Relaxed structures: BeZnO2

In BeZnO2, every Zn atom was replaced by Ca, Cu or Sn. Each began in the structure of BeZnO2, and the atoms and the lattice relaxed within its symmetry.

BeSnO2 (I-42d), held on the lattice of BeZnO2, relaxed in PBEsol (VASP):
{"group": "I-42d", "cell": {"a": 4.257, "c": 7.948}, "sites": [["Be", "4a", 0, 0, 0], ["O", "8d", 0.1121, 0.25, 0.125], ["Sn", "4b", 0, 0, 0.5]]}
